Hg4Zn2Se2STe3 (Pm)

This crystal was built from Hg4Zn2Se3Te3 (Pm; itself made from HgTe by substitution) by replacing 33.3% of the Se by S in an ordered pattern.

Method
We optimised the atoms and lattice with plane-wave PBEsol in VASP, keeping the symmetry. We then ran mBJ (VASP) on the result. For comparison we relaxed it with the machine-learned potential PET-OMAD-S.

Computing times, on virtual CPUs of a shared server
Method | k-points | One run
PBEsol (VASP) | 4×6×3 | 3.6 min on 4 CPUs
mBJ (VASP) | 4×6×3 | 2.8 min on 12 CPUs
PET-OMAD-S | n/a | under 1 s on 1 CPU
One run is the wall time to compute the 12-atom cell from scratch, at fixed geometry with those k-points, plus any analysis of its bands, orbitals and charges, which differs between methods.

Spin-orbit coupling is left out of the properties listed below, though the crystal holds Hg and Te. The formation energy's elemental references include the S8 molecule.

Structure
The crystal is monoclinic (Pm). Its primitive cell in POSCAR format:
Hg4Zn2Se2STe3
1.0
0 -0.06 7.4966
4.331 0 0
0 10.6361 -0.0192
Zn S Se Te Hg
2 1 2 3 4
Direct
0.5152 0.5 0.024
0.8394 0.5 0.3158
0.8197 0.5 0.0965
0.1486 0.5 0.4002
0.3527 0 0.0746
0.4962 0.5 0.7727
0.6831 0 0.4032
0.0007 0 0.7591
0.991 0 0.02
0.1663 0.5 0.6483
0.3279 0 0.3234
0.6593 0 0.6622

Stability
At 0 K, PET-OMAD-S finds it unstable, with imaginary vibration at the zone centre (down to 28i cm⁻¹).

Properties
Band gap (eV): PBEsol gives 0.00, mBJ gives 0.15
Formation energy (eV/atom): PBEsol gives −0.257, PET-OMAD-S gives −0.260
Volume per atom (Å³): PBEsol gives 28.78, PET-OMAD-S gives 28.68

It has no band gap in PBEsol.